Relaxed structures: SnGe2SeTe2

One point defect at a time was put into SnGe2SeTe2: Te-on-Ge antisite (site 2 of 2); Ge-on-Sn antisite; Te vacancy (site 2 of 2). The perfect cell has 24 atoms. Its lattice was held, and the atoms relaxed.

A neutral Te-on-Ge antisite (site 2 of 2) in SnGe2SeTe2 (Cm), 24-atom cell, relaxed in r2SCAN:
24
Lattice="0 -8.4103 0 7.8635 -4.2052 0.0023 -0.4763 4.2052 10.2963" pbc="T T T"
Ge 3.983 -6.134 0.053
Ge 3.983 -2.276 0.053
Ge 7.697 -8.41 0.223
Ge 0.022 0 0.275
Se 6.806 -10.573 1.643
Se 6.806 -6.248 1.643
Se 3.04 -4.205 1.57
Se 2.111 -8.41 1.695
Ge 1.043 -6.502 3.136
Ge 5.065 -4.205 3.131
Ge 1.043 -1.908 3.136
Te 5.054 -8.41 3.296
Te 3.984 -6.253 4.879
Te 3.984 -2.157 4.879
Te -0.029 0 4.961
Te 0.074 -4.205 5.129
Sn 6.346 -6.328 6.793
Sn 6.346 -2.082 6.793
Sn 2.275 -4.205 6.947
Sn 2.361 0 6.906
Te 1.193 -2.077 8.738
Te 4.878 0 8.745
Te 1.193 2.076 8.738
Te 5.161 -4.205 8.763

A neutral Te-on-Ge antisite (site 2 of 2) in SnGe2SeTe2 (Cm), 24-atom cell, relaxed in PBEsol:
24
Lattice="0 -8.3441 0 7.3669 -4.1721 0.1268 -0.2831 4.1721 10.2408" pbc="T T T"
Ge 0.11 -4.172 0.122
Ge 3.757 -6.208 0.188
Ge 3.757 -2.136 0.188
Ge 0.091 0 0.175
Se 2.213 -8.344 1.646
Se 6.289 -10.541 1.785
Se 6.289 -6.147 1.785
Se 2.559 -4.172 1.798
Ge 1.202 -6.31 3.083
Ge 1.202 -2.034 3.083
Te 4.929 -8.344 3.168
Ge 4.914 -4.172 3.183
Te -0.015 0 4.903
Te 3.665 -6.239 4.979
Te 0.087 -4.172 5.022
Te 3.665 -2.105 4.979
Sn 6.06 -6.256 6.84
Sn 2.382 -4.172 6.843
Sn 6.06 -2.088 6.84
Sn 2.375 0 6.83
Te 1.108 -2.079 8.812
Te 4.715 0 8.847
Te 1.108 2.079 8.812
Te 4.814 -4.172 8.945

A neutral Ge-on-Sn antisite in SnGe2SeTe2 (Cm), 24-atom cell, relaxed in r2SCAN:
24
Lattice="0 -8.4103 0 7.8635 -4.2052 0.0023 -0.4763 4.2052 10.2963" pbc="T T T"
Ge 7.753 -8.41 0.216
Ge 3.812 -6.283 0.194
Ge 7.713 -4.205 0.205
Ge 3.812 -2.127 0.194
Se 6.877 -10.542 1.619
Se 2.903 -8.41 1.583
Se 6.877 -6.279 1.619
Se 2.929 -4.205 1.623
Ge 4.895 -8.41 3.227
Ge 1.03 -6.329 3.26
Ge 4.912 -4.205 3.286
Ge 1.03 -2.081 3.26
Te 3.957 -6.332 4.889
Te 0.066 -4.205 4.856
Te 3.957 -2.079 4.889
Te 0.136 0 4.966
Sn 2.319 -4.205 6.845
Sn 6.219 -6.319 6.881
Sn 6.219 -2.091 6.881
Ge 2.205 0 6.951
Te 1.225 -2.034 8.635
Te 1.225 2.034 8.635
Te 5.133 -4.205 8.713
Te 5.077 0 8.699

A neutral Ge-on-Sn antisite in SnGe2SeTe2 (Cm), 24-atom cell, relaxed in PBEsol:
24
Lattice="0 -8.3441 0 7.3669 -4.1721 0.1268 -0.2831 4.1721 10.2408" pbc="T T T"
Ge 7.337 -8.344 0.333
Ge 3.663 -6.244 0.262
Ge 7.298 -4.172 0.314
Ge 3.663 -2.1 0.262
Se 6.356 -10.463 1.741
Se 2.653 -8.344 1.66
Se 6.356 -6.226 1.741
Se 2.684 -4.172 1.709
Ge 1.119 -6.278 3.204
Ge 1.119 -2.067 3.204
Ge 4.754 -8.344 3.264
Ge 4.757 -4.172 3.327
Te 0.07 -4.172 4.813
Te 3.72 -6.299 4.931
Te 3.72 -2.045 4.931
Te 0.157 0 4.918
Sn 2.303 -4.172 6.846
Sn 5.987 -6.265 6.918
Sn 5.987 -2.08 6.918
Ge 2.243 0 6.913
Te 1.22 -2.013 8.669
Te 1.22 2.013 8.669
Te 4.868 -4.172 8.803
Te 4.816 0 8.763

A neutral Te vacancy (site 2 of 2) in SnGe2SeTe2 (Cm), 24-atom cell, relaxed in r2SCAN:
23
Lattice="0 -8.4103 0 7.8635 -4.2052 0.0023 -0.4763 4.2052 10.2963" pbc="T T T"
Ge 0.293 -4.441 0.018
Ge 4.089 -6.123 0.511
Se 3.238 -8.333 1.265
Se 6.777 -10.273 1.554
Se 2.545 -4.526 1.635
Se 6.238 -6.283 1.838
Ge 5.423 -8.561 2.933
Ge 1.094 -6.178 3.041
Ge 5.334 -4.551 3.476
Ge 1.118 -2.13 3.492
Te 0.006 -4.31 4.815
Te 3.596 -2.074 4.795
Te 3.767 -6.404 4.912
Te -0.208 -0.213 5.043
Sn 2.525 -4.324 6.585
Sn 6.368 -6.361 6.802
Sn 2.739 -0.27 6.883
Te 5.147 -4.103 8.437
Sn 5.096 -1.118 8.544
Te 0.887 -2.202 8.687
Te 1.133 2.178 8.653
Ge 3.577 -5.874 9.992
Ge -0.42 3.944 10.001

A neutral Te vacancy (site 2 of 2) in SnGe2SeTe2 (Cm), 24-atom cell, relaxed in PBEsol:
23
Lattice="0 -8.3441 0 7.3669 -4.1721 0.1268 -0.2831 4.1721 10.2408" pbc="T T T"
Ge 0.177 -4.345 0.095
Ge 3.791 -6.165 0.459
Se 2.804 -8.328 1.438
Se 6.302 -10.351 1.684
Se 6.129 -6.284 1.72
Se 2.504 -4.358 1.672
Ge 4.954 -8.531 3.083
Ge 1.173 -6.134 3.081
Ge 5.054 -4.366 3.336
Ge 1.187 -2.158 3.394
Te 3.685 -6.303 4.819
Te 0.003 -4.276 4.797
Te 3.668 -2.106 4.809
Te -0.041 -0.172 4.952
Sn 2.393 -4.282 6.69
Sn 6.034 -6.325 6.886
Sn 2.597 -0.193 6.865
Sn 5.001 -0.999 8.492
Te 4.952 -4.065 8.565
Te 1.128 -2.121 8.638
Te 1.123 2.104 8.643
Ge 3.502 -5.922 10.159
Ge 6.969 -0.291 10.345
